Relaxed structures: SrCa4O5

Films of SrCa4O5 with (010) faces were cut to different thicknesses. Each has the bulk's composition, and bare surfaces. Indices refer to the conventional cell of the ordered crystal (C2/m). On the cubic axes of the simpler crystal in which Ca and Sr aren't told apart, (010) is of the type {110}. The in-plane lattice was held at the bulk's, and all atoms relaxed.

SrCa4O5 (C2/m), relaxed in r2SCAN+D3(BJ)-ATM:
{"group": "C2/m", "cell": {"a": 11.391, "b": 3.429, "c": 8.424, "beta": 119.49}, "sites": [["Ca", "4i", 0.1009, 0.5, 0.4046], ["Ca", "4i", 0.1981, 0, 0.7962], ["O", "2c", 0, 0, 0.5], ["O", "4i", 0.1051, 0.5, 0.8927], ["O", "4i", 0.2039, 0, 0.3083], ["Sr", "2a", 0, 0, 0]]}

The (010) surface of SrCa4O5 (C2/m), 3.4 Å film, relaxed in HSE06:
20
Lattice="10.3442 -0.0003 0 -2.31 8.1303 0 0 0 14.7098" pbc="T T F"
Sr 4.017 4.065 6.302
O 6.419 3.214 6.623
O 1.615 4.916 6.623
O 5.172 0 6.698
Ca 2.832 0.761 6.739
Ca 5.202 7.37 6.739
Ca 8.653 2.409 6.763
Ca -0.619 5.721 6.763
O 0.575 1.582 6.859
O 7.46 6.548 6.859
Ca 5.708 1.656 7.947
O 3.443 2.483 7.851
O 4.592 5.647 7.851
Ca 2.326 6.474 7.947
Ca 1.185 3.305 7.97
O -1.155 4.065 8.012
Ca 6.849 4.826 7.97
O 7.942 0.851 8.087
O 0.092 7.279 8.087
Sr 0 0 8.408

The (010) surface of SrCa4O5 (C2/m), 3.4 Å film, relaxed in PBEsol:
20
Lattice="10.2783 0 0 -2.2951 8.0799 0 0 0 14.7098" pbc="T T F"
Sr 3.992 4.04 6.307
O 6.373 3.196 6.641
O 1.61 4.883 6.641
O 5.139 0 6.706
Ca 2.815 0.758 6.722
Ca 8.597 2.397 6.749
Ca -0.614 5.683 6.749
Ca 5.168 7.322 6.722
O 0.572 1.577 6.859
O 7.411 6.503 6.859
O 3.42 2.463 7.851
O 4.564 5.617 7.851
Ca 5.673 1.643 7.961
Ca 1.177 3.282 7.987
O -1.148 4.04 8.004
Ca 6.806 4.798 7.987
Ca 2.31 6.437 7.961
O 7.897 0.843 8.069
O 0.087 7.236 8.069
Sr 0 0 8.403

The (010) surface of SrCa4O5 (C2/m), 3.4 Å film, relaxed in r2SCAN:
20
Lattice="10.342 -0.0004 0 -2.3096 8.1302 0 0 0 14.7098" pbc="T T F"
Sr 4.016 4.065 6.292
O 6.417 3.214 6.627
O 1.616 4.916 6.627
O 5.171 0 6.699
Ca 2.832 0.76 6.727
Ca 5.201 7.37 6.727
Ca 8.652 2.409 6.751
Ca -0.62 5.721 6.751
O 0.576 1.585 6.856
O 7.457 6.544 6.856
O 3.441 2.48 7.854
O 4.592 5.65 7.854
Ca 5.706 1.655 7.959
Ca 1.185 3.305 7.983
O -1.155 4.065 8.011
Ca 6.848 4.825 7.983
Ca 2.326 6.474 7.959
O 7.941 0.851 8.083
O 0.091 7.279 8.083
Sr 0 0 8.418

The (010) surface of SrCa4O5 (C2/m), 3.4 Å film, relaxed in r2SCAN+D3(BJ)-ATM:
20
Lattice="10.305 0.0001 0 -2.301 8.1026 0 0 0 14.7098" pbc="T T F"
Sr 4.002 4.051 6.286
O 6.394 3.203 6.623
O 1.61 4.9 6.623
O 5.153 0 6.695
Ca 2.821 0.756 6.722
Ca 8.623 2.401 6.746
Ca -0.619 5.702 6.746
Ca 5.183 7.346 6.722
O 0.574 1.579 6.853
O 7.43 6.523 6.853
O 3.428 2.472 7.857
O 4.576 5.631 7.857
Ca 5.684 1.651 7.964
Ca 1.181 3.295 7.988
O -1.15 4.051 8.015
Ca 6.823 4.808 7.988
Ca 2.32 6.452 7.964
O 7.913 0.848 8.087
O 0.091 7.254 8.087
Sr 0 0 8.424

The (010) surface of SrCa4O5 (C2/m), 5.1 Å film, relaxed in HSE06:
30
Lattice="10.3442 -0.0003 0 -2.31 8.1303 0 0 0 16.4197" pbc="T T F"
Sr 4.017 4.065 6.447
O 5.172 0 6.632
Ca 2.919 0.778 6.63
O 0.818 1.634 6.577
Ca 8.504 2.5 6.622
O 6.424 3.205 6.627
O 1.61 4.925 6.627
Ca -0.47 5.63 6.622
O 7.217 6.496 6.577
Ca 5.115 7.352 6.63
Sr 0 0 8.21
O 8.002 0.889 8.21
Ca 5.737 1.625 8.21
O 3.488 2.428 8.21
Ca 1.18 3.215 8.21
O -1.155 4.065 8.21
Ca 6.854 4.916 8.21
O 4.546 5.702 8.21
Ca 2.297 6.505 8.21
O 0.032 7.241 8.21
O 5.172 0 9.788
Ca 2.919 0.778 9.79
O 0.818 1.634 9.843
Ca 8.504 2.5 9.797
O 6.424 3.205 9.793
O 1.61 4.925 9.793
Ca -0.47 5.63 9.797
O 7.217 6.496 9.843
Ca 5.115 7.352 9.79
Sr 4.017 4.065 9.973

The (010) surface of SrCa4O5 (C2/m), 5.1 Å film, relaxed in PBEsol:
30
Lattice="10.2783 0 0 -2.2951 8.0799 0 0 0 16.4197" pbc="T T F"
Sr 3.992 4.04 6.452
O 5.139 0 6.646
Ca 2.904 0.772 6.635
O 0.819 1.624 6.588
Ca 8.454 2.483 6.627
O 6.386 3.184 6.64
O 1.597 4.896 6.64
Ca -0.471 5.597 6.627
O 7.164 6.456 6.588
Ca 5.079 7.308 6.635
Sr 0 0 8.21
O 7.95 0.884 8.21
Ca 5.7 1.617 8.21
O 3.465 2.417 8.21
Ca 1.172 3.197 8.21
O -1.148 4.04 8.21
Ca 6.811 4.883 8.21
O 4.518 5.663 8.21
Ca 2.283 6.463 8.21
O 0.033 7.196 8.21
O 5.139 0 9.774
Ca 2.904 0.772 9.784
O 0.819 1.624 9.831
Ca 8.454 2.483 9.793
O 6.386 3.184 9.78
O 1.597 4.896 9.78
Ca -0.471 5.597 9.793
O 7.164 6.456 9.831
Ca 5.079 7.308 9.784
Sr 3.992 4.04 9.968

The (010) surface of SrCa4O5 (C2/m), 5.1 Å film, relaxed in r2SCAN:
30
Lattice="10.342 -0.0004 0 -2.3096 8.1302 0 0 0 16.4197" pbc="T T F"
Sr 4.016 4.065 6.436
O 5.171 0 6.635
Ca 2.915 0.78 6.627
O 0.79 1.649 6.577
Ca 8.531 2.49 6.616
O 6.431 3.198 6.631
O 1.601 4.931 6.631
Ca -0.498 5.64 6.616
O 7.243 6.481 6.577
Ca 5.117 7.35 6.627
Sr 0 0 8.21
O 8.002 0.876 8.21
Ca 5.741 1.625 8.21
O 3.479 2.424 8.21
Ca 1.174 3.232 8.21
O -1.155 4.065 8.21
Ca 6.859 4.898 8.21
O 4.553 5.705 8.21
Ca 2.291 6.505 8.21
O 0.031 7.254 8.21
O 5.171 0 9.785
Ca 2.915 0.78 9.793
O 0.79 1.649 9.842
Ca 8.531 2.49 9.803
O 6.431 3.198 9.789
O 1.601 4.931 9.789
Ca -0.498 5.64 9.803
O 7.243 6.481 9.842
Ca 5.117 7.35 9.793
Sr 4.016 4.065 9.983

The (010) surface of SrCa4O5 (C2/m), 5.1 Å film, relaxed in r2SCAN+D3(BJ)-ATM:
30
Lattice="10.305 0.0001 0 -2.301 8.1026 0 0 0 16.4197" pbc="T T F"
Sr 4.002 4.051 6.434
O 5.153 0 6.632
Ca 2.9 0.78 6.625
O 0.752 1.656 6.575
Ca 8.527 2.474 6.614
O 6.412 3.184 6.628
O 1.592 4.919 6.628
Ca -0.523 5.629 6.614
O 7.252 6.446 6.575
Ca 5.104 7.322 6.625
Sr 0 0 8.21
O 7.975 0.86 8.21
Ca 5.726 1.62 8.21
O 3.46 2.414 8.21
Ca 1.164 3.235 8.21
O -1.15 4.051 8.21
Ca 6.84 4.868 8.21
O 4.544 5.688 8.21
Ca 2.278 6.482 8.21
O 0.029 7.242 8.21
O 5.153 0 9.787
Ca 2.9 0.78 9.794
O 0.752 1.656 9.845
Ca 8.527 2.474 9.806
O 6.412 3.184 9.792
O 1.592 4.919 9.792
Ca -0.523 5.629 9.806
O 7.252 6.446 9.845
Ca 5.104 7.322 9.794
Sr 4.002 4.051 9.986

The (010) surface of SrCa4O5 (C2/m), 6.8 Å film, relaxed in HSE06:
40
Lattice="10.3442 -0.0003 0 -2.31 8.1303 0 0 0 18.1295" pbc="T T F"
Sr 4.017 4.065 6.4
Ca 2.881 0.781 6.634
O 0.605 1.686 6.626
O 7.429 6.444 6.626
Ca 5.154 7.349 6.634
O 5.172 0 6.651
Ca 8.607 2.461 6.654
O 6.401 3.211 6.678
O 1.633 4.919 6.678
Ca -0.573 5.669 6.654
O 3.434 2.404 8.02
O 4.6 5.726 8.02
O 7.996 0.834 8.076
Ca 5.749 1.608 8.095
Ca 1.143 3.267 8.09
O -1.155 4.065 8.107
Ca 6.892 4.863 8.09
Ca 2.285 6.522 8.095
O 0.038 7.296 8.076
Sr 0 0 8.171
O 5.172 0 10.023
Ca 2.875 0.798 10.039
Ca 8.612 2.457 10.034
Sr 4.017 4.065 9.959
Ca -0.578 5.673 10.034
Ca 5.16 7.332 10.039
O 0.583 1.661 10.109
O 6.365 3.231 10.054
O 1.669 4.899 10.054
O 7.452 6.469 10.109
O 7.961 0.854 11.451
Ca 5.754 1.603 11.476
O 3.412 2.379 11.504
Ca 1.137 3.284 11.495
O -1.155 4.065 11.478
Ca 6.898 4.846 11.495
O 4.622 5.751 11.504
Ca 2.28 6.527 11.476
O 0.074 7.276 11.451
Sr 0 0 11.73

The (010) surface of SrCa4O5 (C2/m), 6.8 Å film, relaxed in PBEsol:
40
Lattice="10.2783 0 0 -2.2951 8.0799 0 0 0 18.1295" pbc="T T F"
Sr 3.992 4.04 6.41
Ca 2.863 0.774 6.639
O 0.604 1.678 6.645
O 7.379 6.402 6.645
Ca 5.121 7.306 6.639
O 5.139 0 6.674
Ca 8.551 2.448 6.66
O 6.358 3.192 6.705
O 1.625 4.888 6.705
Ca -0.568 5.632 6.66
O 3.412 2.386 8.026
O 4.571 5.694 8.026
O 7.944 0.831 8.077
Ca 5.711 1.598 8.112
Ca 1.136 3.245 8.107
O -1.148 4.04 8.111
Ca 6.848 4.835 8.107
Ca 2.272 6.482 8.112
O 0.039 7.249 8.077
Sr 0 0 8.183
Sr 3.992 4.04 9.947
O 5.139 0 10.019
Ca 2.856 0.795 10.023
Ca 8.559 2.442 10.018
Ca -0.575 5.638 10.018
Ca 5.127 7.285 10.023
O 0.58 1.654 10.104
O 6.326 3.209 10.052
O 1.657 4.871 10.052
O 7.404 6.426 10.104
O 7.912 0.848 11.425
O 0.071 7.232 11.425
Ca 5.719 1.592 11.469
O 3.388 2.362 11.485
Ca 1.129 3.266 11.491
O -1.148 4.04 11.456
Ca 6.854 4.814 11.491
O 4.595 5.718 11.485
Ca 2.264 6.488 11.469
Sr 0 0 11.719

The (010) surface of SrCa4O5 (C2/m), 6.8 Å film, relaxed in r2SCAN:
40
Lattice="10.342 -0.0004 0 -2.3096 8.1302 0 0 0 18.1295" pbc="T T F"
Sr 4.016 4.065 6.393
Ca 2.88 0.778 6.628
O 0.607 1.691 6.626
Ca 8.605 2.463 6.649
Ca -0.573 5.667 6.649
O 7.425 6.439 6.626
Ca 5.152 7.352 6.628
O 5.171 0 6.656
O 6.398 3.211 6.689
O 1.634 4.919 6.689
O 3.432 2.397 8.029
O 4.601 5.733 8.029
O 7.993 0.836 8.081
Ca 5.747 1.608 8.108
Ca 1.142 3.265 8.103
O -1.155 4.065 8.113
Ca 6.89 4.864 8.103
Ca 2.286 6.522 8.108
O 0.04 7.294 8.081
Sr 0 0 8.178
O 5.171 0 10.017
Ca 2.874 0.799 10.026
Ca 8.611 2.457 10.022
O 6.365 3.229 10.049
Sr 4.016 4.065 9.951
O 1.667 4.901 10.049
Ca -0.579 5.673 10.022
Ca 5.158 7.33 10.026
O 0.585 1.668 10.101
O 7.448 6.462 10.101
O 7.96 0.854 11.441
O 0.072 7.276 11.441
Ca 5.753 1.601 11.481
O 3.409 2.374 11.503
Ca 1.136 3.287 11.501
O -1.155 4.065 11.473
Ca 6.897 4.843 11.501
O 4.623 5.755 11.503
Ca 2.279 6.529 11.481
Sr 0 0 11.737

The (010) surface of SrCa4O5 (C2/m), 6.8 Å film, relaxed in r2SCAN+D3(BJ)-ATM:
40
Lattice="10.305 0.0001 0 -2.301 8.1026 0 0 0 18.1295" pbc="T T F"
Sr 4.002 4.051 6.392
Ca 2.87 0.774 6.627
O 0.604 1.685 6.625
Ca 8.576 2.455 6.648
Ca -0.572 5.648 6.648
O 7.4 6.418 6.625
Ca 5.134 7.329 6.627
O 5.153 0 6.655
O 6.375 3.201 6.688
O 1.629 4.902 6.688
O 3.418 2.388 8.033
O 4.586 5.715 8.033
O 7.964 0.834 8.087
Ca 5.725 1.603 8.114
Ca 1.139 3.254 8.109
O -1.15 4.051 8.118
Ca 6.865 4.848 8.109
Ca 2.279 6.499 8.114
O 0.04 7.269 8.087
Sr 0 0 8.182
Sr 4.002 4.051 9.947
O 5.153 0 10.011
Ca 2.863 0.797 10.02
Ca 8.582 2.448 10.016
O 6.343 3.217 10.043
O 1.661 4.885 10.043
Ca -0.578 5.654 10.016
Ca 5.141 7.306 10.02
O 0.584 1.664 10.096
O 7.42 6.439 10.096
O 7.932 0.851 11.441
O 0.072 7.252 11.441
Ca 5.731 1.596 11.481
O 3.398 2.366 11.505
Ca 1.132 3.277 11.502
O -1.15 4.051 11.474
Ca 6.872 4.825 11.502
O 4.606 5.737 11.505
Ca 2.273 6.506 11.481
Sr 0 0 11.738
